Relaxed structures: ScAlO3

In ScAlO3, one Al atom in 8 was replaced by Mn or Mo. All runs used one cell of 40 atoms, in which the atoms and the lattice relaxed.

Mn substituting for Al in ScAlO3 (Pnma), 1 in 8, spin-polarized, relaxed in HSE06:
40
Lattice="-5.2262 0.031 -4.9313 5.2046 0.0116 -4.9084 0.0134 -7.3182 0.0313" pbc="T T T"
O 0.278 -1.918 -9.151
O -1.031 -6.782 -8.29
O -1.05 -4.101 -8.312
Sc 0.364 -5.426 -7.464
Sc -0.363 -1.828 -7.238
O -2.867 -5.461 -6.757
O 2.359 -5.461 -6.74
O 1.01 -3.194 -6.416
O 1.006 -0.448 -6.428
O -1.588 -3.172 -5.86
O 3.614 -3.125 -5.854
O -1.606 -0.422 -5.868
O 3.588 -0.443 -5.872
O -0.236 -5.462 -5.492
Sc -2.972 -1.818 -5.032
Sc 2.233 -1.802 -5.014
Al -0.004 -3.638 -4.904
Al -0.011 0.021 -4.92
Sc -2.241 -5.474 -4.794
Sc 2.963 -5.457 -4.777
O 0.228 -1.813 -4.317
O -3.622 -4.15 -3.954
O 1.597 -6.853 -3.941
O -3.597 -6.832 -3.937
O 1.58 -4.104 -3.948
O -1.014 -6.828 -3.381
O -1.018 -4.082 -3.392
O -2.367 -1.814 -3.068
O 2.859 -1.815 -3.052
Sc 0.355 -5.448 -2.57
Al -2.613 0.016 -2.466
Al 2.602 0.006 -2.454
Al 2.609 -3.653 -2.439
Al -2.606 -3.644 -2.45
Sc -0.373 -1.849 -2.345
O 1.042 -3.174 -1.497
O 1.023 -0.493 -1.518
O -0.286 -5.358 -0.658
Al 0.007 -3.659 0.016
Mn 0 0 0

Mn substituting for Al in ScAlO3 (Pnma), 1 in 8, spin-polarized, relaxed in PBEsol:
40
Lattice="-5.2336 0.0291 -4.9247 5.2111 0.0167 -4.9008 0.0086 -7.3089 0.0337" pbc="T T T"
O 0.278 -1.907 -9.127
O -1.032 -6.776 -8.273
O -1.05 -4.101 -8.295
Sc 0.367 -5.424 -7.459
Sc -0.37 -1.82 -7.226
O -2.875 -5.453 -6.743
O 2.357 -5.452 -6.724
O 1.007 -3.182 -6.411
O 1.003 -0.444 -6.426
O -1.614 -0.418 -5.853
O 3.591 -0.439 -5.853
O -1.599 -3.163 -5.844
O 3.615 -3.113 -5.837
O -0.24 -5.455 -5.489
Sc -2.987 -1.809 -5.026
Sc 2.229 -1.796 -5.005
Al -0.007 -3.632 -4.896
Al -0.011 0.023 -4.913
Sc -2.243 -5.467 -4.787
Sc 2.973 -5.454 -4.766
O 0.226 -1.808 -4.302
O -3.629 -4.15 -3.955
O -3.605 -6.824 -3.939
O 1.6 -6.845 -3.939
O 1.585 -4.1 -3.948
O -1.017 -6.819 -3.366
O -1.02 -4.082 -3.381
O -2.371 -1.812 -3.068
O 2.861 -1.81 -3.048
Sc 0.356 -5.443 -2.566
Al -2.617 0.015 -2.462
Al 2.606 0.008 -2.45
Al -2.613 -3.64 -2.445
Al 2.61 -3.646 -2.434
Sc -0.381 -1.839 -2.333
O 1.036 -3.162 -1.497
O 1.018 -0.487 -1.519
O -0.292 -5.356 -0.665
Al 0.004 -3.654 0.017
Mn 0 0 0

Mn substituting for Al in ScAlO3 (Pnma), 1 in 8, spin-polarized, relaxed in r2SCAN:
40
Lattice="-5.2453 0.0269 -4.9406 5.2171 0.0134 -4.9107 0.0094 -7.31 0.0296" pbc="T T T"
O 0.265 -1.912 -9.164
O -1.041 -6.786 -8.299
O -1.058 -4.097 -8.322
Sc 0.363 -5.427 -7.473
Sc -0.372 -1.824 -7.249
O -2.877 -5.458 -6.775
O 2.365 -5.453 -6.751
O 1.006 -3.193 -6.426
O 0.999 -0.438 -6.441
O -1.602 -3.177 -5.865
O 3.618 -3.128 -5.855
O -1.617 -0.417 -5.873
O 3.583 -0.441 -5.877
O -0.236 -5.458 -5.495
Sc -2.988 -1.817 -5.036
Sc 2.233 -1.801 -5.014
Al -0.009 -3.635 -4.911
Al -0.014 0.02 -4.926
Sc -2.252 -5.468 -4.807
Sc 2.969 -5.453 -4.785
O 0.217 -1.811 -4.326
O -3.637 -4.141 -3.966
O 1.583 -4.093 -3.956
O 1.599 -6.853 -3.948
O -3.602 -6.828 -3.945
O -1.018 -6.832 -3.381
O -1.025 -4.076 -3.395
O -2.384 -1.816 -3.071
O 2.858 -1.812 -3.047
Sc 0.353 -5.446 -2.573
Al -2.618 -3.642 -2.455
Al -2.623 0.013 -2.47
Al 2.609 0.007 -2.455
Al 2.613 -3.648 -2.441
Sc -0.382 -1.843 -2.348
O 1.04 -3.173 -1.5
O 1.022 -0.483 -1.523
O -0.283 -5.357 -0.657
Al 0.005 -3.655 0.015
Mn 0 0 0

Mn substituting for Al in ScAlO3 (Pnma), 1 in 8, spin-polarized, relaxed in r2SCAN+rVV10:
40
Lattice="-5.2413 0.0249 -4.9316 5.2119 0.013 -4.9005 0.0083 -7.2836 0.028" pbc="T T T"
O 0.261 -1.903 -9.148
O -1.039 -6.768 -8.281
O -1.056 -4.084 -8.304
Sc 0.364 -5.411 -7.459
Sc -0.376 -1.817 -7.235
O -2.874 -5.439 -6.765
O 2.363 -5.434 -6.74
O 1.002 -3.184 -6.418
O 0.994 -0.434 -6.433
O -1.604 -3.169 -5.851
O -1.619 -0.415 -5.859
O 3.574 -0.44 -5.862
O 3.612 -3.122 -5.84
O -0.235 -5.44 -5.485
Sc -2.989 -1.811 -5.026
Sc 2.227 -1.797 -5.004
Al -0.011 -3.623 -4.902
Al -0.015 0.019 -4.916
Sc -2.248 -5.449 -4.801
Sc 2.968 -5.435 -4.779
O 0.214 -1.805 -4.32
O -3.633 -4.124 -3.964
O 1.583 -4.077 -3.953
O -3.596 -6.806 -3.942
O 1.598 -6.831 -3.945
O -1.015 -6.812 -3.372
O -1.023 -4.062 -3.386
O -2.384 -1.811 -3.064
O 2.853 -1.806 -3.039
Sc 0.355 -5.428 -2.569
Al -2.617 -3.629 -2.452
Al -2.621 0.012 -2.466
Al 2.606 0.006 -2.45
Al 2.61 -3.635 -2.436
Sc -0.385 -1.835 -2.345
O 1.035 -3.162 -1.501
O 1.018 -0.477 -1.523
O -0.282 -5.343 -0.656
Al 0.004 -3.642 0.014
Mn 0 0 0

Mo substituting for Al in ScAlO3 (Pnma), 1 in 8, spin-polarized, relaxed in HSE06:
40
Lattice="-5.2592 0.0169 -4.9575 5.2567 -0.0217 -4.9549 0.0268 -7.297 -0.0035" pbc="T T T"
O 0.311 -1.935 -9.235
O -1.025 -4.115 -8.392
O -1.066 -6.743 -8.28
Sc 0.394 -5.443 -7.515
Sc -0.357 -1.849 -7.289
O -2.898 -5.462 -6.809
O 2.405 -5.467 -6.802
O 1.033 -3.216 -6.48
O 0.994 -0.459 -6.5
O 3.554 -0.52 -5.961
O -1.582 -3.204 -5.921
O 3.662 -3.173 -5.914
O -1.612 -0.462 -5.887
O -0.221 -5.466 -5.543
Sc -2.962 -1.861 -5.084
Sc 2.256 -1.847 -5.062
Al 0.012 -3.651 -4.958
Al -0.001 -0.002 -4.956
Sc -2.231 -5.454 -4.854
Sc 2.987 -5.441 -4.832
O 0.245 -1.836 -4.373
O -3.529 -6.782 -3.955
O 1.636 -6.839 -4.029
O -3.638 -4.129 -4.001
O 1.607 -4.098 -3.995
O -0.97 -6.843 -3.415
O -1.009 -4.086 -3.436
O -2.38 -1.835 -3.114
O 2.922 -1.84 -3.107
Sc 0.381 -5.453 -2.627
Al 2.642 -3.659 -2.479
Al -2.616 -3.64 -2.481
Al -2.63 0.008 -2.479
Al 2.628 -0.011 -2.477
Sc -0.37 -1.859 -2.401
O 1.09 -0.559 -1.636
O 1.05 -3.187 -1.524
O -0.286 -5.367 -0.681
Al 0.013 -3.648 -0.002
Mo 0 0 0

Mo substituting for Al in ScAlO3 (Pnma), 1 in 8, spin-polarized, relaxed in PBEsol:
40
Lattice="-5.2665 0.0155 -4.9482 5.2665 -0.0147 -4.9482 0.021 -7.2809 0.0005" pbc="T T T"
O 0.31 -1.917 -9.213
O -1.022 -4.106 -8.373
O -1.068 -6.729 -8.265
Sc 0.402 -5.434 -7.511
Sc -0.361 -1.839 -7.276
O 2.408 -5.454 -6.787
O -2.903 -5.448 -6.793
O 1.032 -3.202 -6.475
O 0.997 -0.453 -6.498
O -1.589 -3.191 -5.904
O 3.665 -3.159 -5.895
O -1.618 -0.454 -5.871
O 3.564 -0.511 -5.939
O -0.224 -5.453 -5.537
Sc -2.977 -1.851 -5.076
Sc 2.252 -1.838 -5.049
Al 0.011 -3.64 -4.948
Al 0 0 -4.948
Sc -2.231 -5.442 -4.847
Sc 2.998 -5.429 -4.82
O 0.245 -1.827 -4.358
O -3.543 -6.769 -3.957
O 1.639 -6.827 -4.025
O -3.644 -4.121 -4.001
O 1.61 -4.089 -3.992
O -0.976 -6.827 -3.398
O -1.011 -4.078 -3.421
O -2.387 -1.827 -3.109
O 2.924 -1.832 -3.103
Sc 0.382 -5.441 -2.62
Al -2.623 -3.633 -2.474
Al 2.644 -3.648 -2.474
Al -2.633 0.008 -2.474
Al 2.633 -0.007 -2.474
Sc -0.38 -1.846 -2.385
O 1.089 -0.551 -1.631
O 1.043 -3.174 -1.523
O -0.289 -5.363 -0.683
Al 0.011 -3.64 0
Mo 0 0 0

Mo substituting for Al in ScAlO3 (Pnma), 1 in 8, spin-polarized, relaxed in r2SCAN:
40
Lattice="-5.2732 0.0176 -4.9629 5.2714 -0.0185 -4.9611 0.025 -7.2954 -0.0006" pbc="T T T"
O 0.308 -1.933 -9.244
O -1.027 -4.109 -8.399
O -1.071 -6.744 -8.282
Sc 0.397 -5.441 -7.521
Sc -0.358 -1.845 -7.297
O -2.902 -5.458 -6.819
O 2.417 -5.464 -6.814
O 1.035 -3.218 -6.489
O 0.996 -0.449 -6.512
O 3.559 -0.51 -5.963
O -1.588 -3.206 -5.925
O 3.671 -3.171 -5.917
O -1.618 -0.452 -5.89
O -0.216 -5.464 -5.542
Sc -2.973 -1.856 -5.087
Sc 2.259 -1.844 -5.063
Al 0.012 -3.648 -4.962
Al -0.001 0 -4.962
Sc -2.236 -5.452 -4.862
Sc 2.996 -5.44 -4.838
O 0.24 -1.833 -4.383
O -3.536 -6.786 -3.961
O 1.641 -6.844 -4.034
O -3.648 -4.125 -4.007
O 1.611 -4.091 -4
O -0.973 -6.847 -3.412
O -1.012 -4.078 -3.436
O -2.394 -1.832 -3.111
O 2.925 -1.838 -3.105
Sc 0.382 -5.451 -2.628
Al 2.648 -3.657 -2.481
Al -2.624 -3.639 -2.482
Al -2.637 0.009 -2.481
Al 2.636 -0.009 -2.481
Sc -0.374 -1.855 -2.403
O 1.094 -0.552 -1.642
O 1.051 -3.188 -1.525
O -0.285 -5.363 -0.681
Al 0.013 -3.648 0
Mo 0 0 0

Mo substituting for Al in ScAlO3 (Pnma), 1 in 8, spin-polarized, relaxed in r2SCAN+rVV10:
40
Lattice="-5.2682 0.018 -4.9528 5.2665 -0.0165 -4.9509 0.0241 -7.2709 0.0011" pbc="T T T"
O 0.308 -1.925 -9.222
O -1.025 -4.093 -8.378
O -1.068 -6.722 -8.261
Sc 0.399 -5.422 -7.505
Sc -0.361 -1.837 -7.282
O -2.899 -5.439 -6.805
O 2.415 -5.444 -6.801
O 1.032 -3.207 -6.478
O 0.994 -0.443 -6.503
O -1.588 -3.195 -5.908
O 3.666 -3.159 -5.9
O 3.552 -0.502 -5.945
O -1.618 -0.447 -5.875
O -0.215 -5.445 -5.528
Sc -2.973 -1.847 -5.074
Al 0.011 -3.635 -4.951
Sc 2.254 -1.836 -5.05
Al -0.001 0.001 -4.952
Sc -2.232 -5.434 -4.853
Sc 2.995 -5.422 -4.829
O 0.237 -1.825 -4.375
O -3.53 -6.768 -3.958
O 1.64 -6.823 -4.027
O -3.644 -4.111 -4.002
O 1.611 -4.074 -3.994
O -0.971 -6.826 -3.4
O -1.01 -4.062 -3.424
O -2.393 -1.825 -3.102
O 2.921 -1.83 -3.097
Sc 0.383 -5.433 -2.621
Al -2.622 -3.626 -2.476
Al 2.645 -3.644 -2.475
Al -2.634 0.009 -2.476
Al 2.633 -0.008 -2.475
Sc -0.376 -1.848 -2.398
O 1.091 -0.547 -1.642
O 1.048 -3.177 -1.524
O -0.286 -5.345 -0.681
Al 0.012 -3.635 0.001
Mo 0 0 0
